Relaxed structures: Zr2TiGeO8

Biaxial strain was applied to Zr2TiGeO8 in the (100) plane. Positive strain is tensile. Indices refer to the conventional cell of the ordered crystal (Cm). The atoms and the rest of the lattice relaxed, so that the only stress is the imposed one.

Zr2TiGeO8 (Cm), relaxed in r2SCAN (VASP):
{"group": "Cm", "cell": {"a": 12.519, "b": 3.852, "c": 6.854, "beta": 106.6}, "sites": [["Ge", "2a", 0.1885, 0, 0.2717], ["O", "2a", 0.0711, 0, 0.3701], ["O", "2a", 0.1334, 0.5, 0.713], ["O", "2a", 0.1354, 0, 0.0031], ["O", "2a", 0.2287, 0.5, 0.3381], ["O", "2a", 0.2567, 0, 0.6604], ["O", "2a", 0.3417, 0, 0.2964], ["O", "2a", 0.3811, 0.5, 0.9972], ["O", "2a", 0.4505, 0.5, 0.6234], ["Ti", "2a", 0.1059, 0, 0.728], ["Zr", "2a", 0.3056, 0.5, 0.7098], ["Zr", "2a", 0.4015, 0.5, 0.2887]]}

Zr2TiGeO8 (Cm), relaxed in PBEsol (Quantum ESPRESSO):
{"group": "Cm", "cell": {"a": 12.513, "b": 3.846, "c": 6.809, "beta": 106.64}, "sites": [["Ge", "2a", 0.1885, 0, 0.2744], ["O", "2a", 0.07, 0, 0.372], ["O", "2a", 0.1343, 0.5, 0.7135], ["O", "2a", 0.1352, 0, 0.0024], ["O", "2a", 0.2293, 0.5, 0.3395], ["O", "2a", 0.2565, 0, 0.6551], ["O", "2a", 0.3419, 0, 0.296], ["O", "2a", 0.3819, 0.5, 0.9971], ["O", "2a", 0.4507, 0.5, 0.6248], ["Ti", "2a", 0.1058, 0, 0.7266], ["Zr", "2a", 0.3049, 0.5, 0.7092], ["Zr", "2a", 0.4009, 0.5, 0.2895]]}

Zr2TiGeO8 (Cm), relaxed in LDA (SIESTA):
{"group": "Cm", "cell": {"a": 12.497, "b": 3.818, "c": 6.744, "beta": 106.89}, "sites": [["Ge", "2a", 0.1865, 0, 0.2763], ["O", "2a", 0.069, 0, 0.3794], ["O", "2a", 0.133, 0, 0.0014], ["O", "2a", 0.1359, 0.5, 0.7151], ["O", "2a", 0.2294, 0.5, 0.3425], ["O", "2a", 0.2562, 0, 0.6494], ["O", "2a", 0.3409, 0, 0.293], ["O", "2a", 0.3879, 0.5, 0.9972], ["O", "2a", 0.4506, 0.5, 0.6242], ["Ti", "2a", 0.1053, 0, 0.7235], ["Zr", "2a", 0.3057, 0.5, 0.7094], ["Zr", "2a", 0.3997, 0.5, 0.2886]]}

Zr2TiGeO8 (Cm), +1% biaxial strain in the (100) plane, relaxed in r2SCAN (VASP):
{"group": "Cm", "cell": {"a": 12.43, "b": 3.89, "c": 6.923, "beta": 106.98}, "sites": [["Ge", "2a", 0.188, 0, 0.2684], ["O", "2a", 0.0719, 0, 0.3694], ["O", "2a", 0.133, 0.5, 0.7127], ["O", "2a", 0.1347, 0, 0.0016], ["O", "2a", 0.2282, 0.5, 0.3362], ["O", "2a", 0.2585, 0, 0.6677], ["O", "2a", 0.342, 0, 0.2969], ["O", "2a", 0.3796, 0.5, 0.9981], ["O", "2a", 0.4505, 0.5, 0.6211], ["Ti", "2a", 0.1071, 0, 0.7293], ["Zr", "2a", 0.3059, 0.5, 0.7108], ["Zr", "2a", 0.4006, 0.5, 0.2878]]}

Zr2TiGeO8 (Cm), +1% biaxial strain in the (100) plane, relaxed in PBEsol (Quantum ESPRESSO):
{"group": "Cm", "cell": {"a": 12.421, "b": 3.884, "c": 6.877, "beta": 107.0}, "sites": [["Ge", "2a", 0.188, 0, 0.2707], ["O", "2a", 0.0709, 0, 0.3713], ["O", "2a", 0.1338, 0.5, 0.7131], ["O", "2a", 0.1345, 0, 0.0009], ["O", "2a", 0.2288, 0.5, 0.3381], ["O", "2a", 0.2583, 0, 0.663], ["O", "2a", 0.3423, 0, 0.2966], ["O", "2a", 0.3804, 0.5, 0.998], ["O", "2a", 0.4507, 0.5, 0.6223], ["Ti", "2a", 0.1071, 0, 0.7277], ["Zr", "2a", 0.3052, 0.5, 0.7099], ["Zr", "2a", 0.4001, 0.5, 0.2884]]}

Zr2TiGeO8 (Cm), +1% biaxial strain in the (100) plane, relaxed in LDA (SIESTA):
{"group": "Cm", "cell": {"a": 12.404, "b": 3.857, "c": 6.812, "beta": 107.3}, "sites": [["Ge", "2a", 0.1861, 0, 0.273], ["O", "2a", 0.0698, 0, 0.3788], ["O", "2a", 0.1327, 0, 0], ["O", "2a", 0.1353, 0.5, 0.7145], ["O", "2a", 0.2288, 0.5, 0.3417], ["O", "2a", 0.2578, 0, 0.6564], ["O", "2a", 0.3415, 0, 0.2947], ["O", "2a", 0.3856, 0.5, 0.9978], ["O", "2a", 0.4507, 0.5, 0.6219], ["Ti", "2a", 0.1068, 0, 0.7246], ["Zr", "2a", 0.3059, 0.5, 0.7091], ["Zr", "2a", 0.3989, 0.5, 0.2875]]}

Zr2TiGeO8 (Cm), +2% biaxial strain in the (100) plane, relaxed in r2SCAN (VASP):
{"group": "Cm", "cell": {"a": 12.337, "b": 3.929, "c": 6.992, "beta": 107.33}, "sites": [["Ge", "2a", 0.1874, 0, 0.2648], ["O", "2a", 0.0727, 0, 0.3689], ["O", "2a", 0.1327, 0.5, 0.7125], ["O", "2a", 0.1338, 0, 0.9999], ["O", "2a", 0.2274, 0.5, 0.3334], ["O", "2a", 0.2605, 0, 0.6749], ["O", "2a", 0.3424, 0, 0.2971], ["O", "2a", 0.3787, 0.5, 0.9993], ["O", "2a", 0.4503, 0.5, 0.6189], ["Ti", "2a", 0.1082, 0, 0.7305], ["Zr", "2a", 0.3063, 0.5, 0.7126], ["Zr", "2a", 0.3997, 0.5, 0.2871]]}

Zr2TiGeO8 (Cm), +2% biaxial strain in the (100) plane, relaxed in PBEsol (Quantum ESPRESSO):
{"group": "Cm", "cell": {"a": 12.328, "b": 3.923, "c": 6.945, "beta": 107.36}, "sites": [["Ge", "2a", 0.1875, 0, 0.2673], ["O", "2a", 0.0717, 0, 0.3707], ["O", "2a", 0.1333, 0.5, 0.7128], ["O", "2a", 0.1338, 0, 0.9993], ["O", "2a", 0.2281, 0.5, 0.336], ["O", "2a", 0.2602, 0, 0.6704], ["O", "2a", 0.3427, 0, 0.2969], ["O", "2a", 0.3791, 0.5, 0.9989], ["O", "2a", 0.4506, 0.5, 0.6199], ["Ti", "2a", 0.1083, 0, 0.7291], ["Zr", "2a", 0.3055, 0.5, 0.7112], ["Zr", "2a", 0.3992, 0.5, 0.2875]]}

Zr2TiGeO8 (Cm), +2% biaxial strain in the (100) plane, relaxed in LDA (SIESTA):
{"group": "Cm", "cell": {"a": 12.311, "b": 3.895, "c": 6.879, "beta": 107.76}, "sites": [["Ge", "2a", 0.1854, 0, 0.2696], ["O", "2a", 0.0707, 0, 0.3787], ["O", "2a", 0.1322, 0, 0.9983], ["O", "2a", 0.1348, 0.5, 0.7138], ["O", "2a", 0.228, 0.5, 0.3403], ["O", "2a", 0.2599, 0, 0.6637], ["O", "2a", 0.3418, 0, 0.2958], ["O", "2a", 0.384, 0.5, 0.9987], ["O", "2a", 0.4508, 0.5, 0.6194], ["Ti", "2a", 0.1082, 0, 0.7256], ["Zr", "2a", 0.3063, 0.5, 0.7095], ["Zr", "2a", 0.3978, 0.5, 0.2865]]}

Zr2TiGeO8 (Cm), +3% biaxial strain in the (100) plane, relaxed in r2SCAN (VASP):
{"group": "Cm", "cell": {"a": 12.244, "b": 3.967, "c": 7.06, "beta": 107.65}, "sites": [["Ge", "2a", 0.1869, 0, 0.2614], ["O", "2a", 0.0736, 0, 0.3685], ["O", "2a", 0.1325, 0.5, 0.7125], ["O", "2a", 0.1329, 0, 0.9982], ["O", "2a", 0.2264, 0.5, 0.3292], ["O", "2a", 0.2624, 0, 0.6814], ["O", "2a", 0.3428, 0, 0.2972], ["O", "2a", 0.3778, 0.5, 0.0007], ["O", "2a", 0.4501, 0.5, 0.617], ["Ti", "2a", 0.1091, 0, 0.7319], ["Zr", "2a", 0.3067, 0.5, 0.7152], ["Zr", "2a", 0.3988, 0.5, 0.2867]]}

Zr2TiGeO8 (Cm), +3% biaxial strain in the (100) plane, relaxed in PBEsol (Quantum ESPRESSO):
{"group": "Cm", "cell": {"a": 12.235, "b": 3.961, "c": 7.013, "beta": 107.67}, "sites": [["Ge", "2a", 0.187, 0, 0.2638], ["O", "2a", 0.0726, 0, 0.3702], ["O", "2a", 0.133, 0, 0.9977], ["O", "2a", 0.133, 0.5, 0.7125], ["O", "2a", 0.2272, 0.5, 0.3327], ["O", "2a", 0.2622, 0, 0.6776], ["O", "2a", 0.3432, 0, 0.2972], ["O", "2a", 0.378, 0.5, 0.0001], ["O", "2a", 0.4504, 0.5, 0.6177], ["Ti", "2a", 0.1092, 0, 0.7304], ["Zr", "2a", 0.3059, 0.5, 0.7133], ["Zr", "2a", 0.3983, 0.5, 0.2868]]}

Zr2TiGeO8 (Cm), +3% biaxial strain in the (100) plane, relaxed in LDA (SIESTA):
{"group": "Cm", "cell": {"a": 12.218, "b": 3.933, "c": 6.947, "beta": 108.19}, "sites": [["Ge", "2a", 0.1849, 0, 0.2666], ["O", "2a", 0.0716, 0, 0.3784], ["O", "2a", 0.1315, 0, 0.9969], ["O", "2a", 0.1344, 0.5, 0.7133], ["O", "2a", 0.2273, 0.5, 0.3388], ["O", "2a", 0.2619, 0, 0.6709], ["O", "2a", 0.3423, 0, 0.2964], ["O", "2a", 0.3825, 0.5, 0.9994], ["O", "2a", 0.4507, 0.5, 0.6169], ["Ti", "2a", 0.1095, 0, 0.727], ["Zr", "2a", 0.3065, 0.5, 0.7101], ["Zr", "2a", 0.3969, 0.5, 0.2853]]}

Zr2TiGeO8 (Cm), +3% biaxial strain in the (100) plane, other dimensions held, relaxed in r2SCAN (VASP):
{"group": "Cm", "cell": {"a": 12.55, "b": 3.967, "c": 7.06, "beta": 107.06}, "sites": [["Ge", "2a", 0.1885, 0, 0.2642], ["O", "2a", 0.0717, 0, 0.3601], ["O", "2a", 0.1341, 0.5, 0.7123], ["O", "2a", 0.1359, 0, 0], ["O", "2a", 0.2299, 0.5, 0.334], ["O", "2a", 0.2591, 0, 0.6761], ["O", "2a", 0.3421, 0, 0.2972], ["O", "2a", 0.3734, 0.5, 0.9996], ["O", "2a", 0.4514, 0.5, 0.6217], ["Ti", "2a", 0.1082, 0, 0.7327], ["Zr", "2a", 0.3054, 0.5, 0.7138], ["Zr", "2a", 0.4003, 0.5, 0.2883]]}

Zr2TiGeO8 (Cm), +3% biaxial strain in the (100) plane, other dimensions held, relaxed in PBEsol (Quantum ESPRESSO):
{"group": "Cm", "cell": {"a": 12.545, "b": 3.961, "c": 7.013, "beta": 107.11}, "sites": [["Ge", "2a", 0.1887, 0, 0.2664], ["O", "2a", 0.0708, 0, 0.3617], ["O", "2a", 0.1346, 0.5, 0.712], ["O", "2a", 0.1358, 0, 0.9991], ["O", "2a", 0.2308, 0.5, 0.3367], ["O", "2a", 0.2589, 0, 0.6723], ["O", "2a", 0.3426, 0, 0.2975], ["O", "2a", 0.3732, 0.5, 0.9994], ["O", "2a", 0.4517, 0.5, 0.6227], ["Ti", "2a", 0.1083, 0, 0.731], ["Zr", "2a", 0.3046, 0.5, 0.7123], ["Zr", "2a", 0.4, 0.5, 0.2891]]}

Zr2TiGeO8 (Cm), +3% biaxial strain in the (100) plane, other dimensions held, relaxed in LDA (SIESTA):
{"group": "Cm", "cell": {"a": 12.528, "b": 3.933, "c": 6.947, "beta": 107.32}, "sites": [["Ge", "2a", 0.1873, 0, 0.2692], ["O", "2a", 0.0703, 0, 0.3706], ["O", "2a", 0.1349, 0, 0.9985], ["O", "2a", 0.1355, 0.5, 0.7121], ["O", "2a", 0.2312, 0.5, 0.3417], ["O", "2a", 0.2581, 0, 0.6645], ["O", "2a", 0.3426, 0, 0.2974], ["O", "2a", 0.376, 0.5, 0.9983], ["O", "2a", 0.4518, 0.5, 0.6226], ["Ti", "2a", 0.108, 0, 0.7274], ["Zr", "2a", 0.3049, 0.5, 0.7092], ["Zr", "2a", 0.3994, 0.5, 0.2884]]}
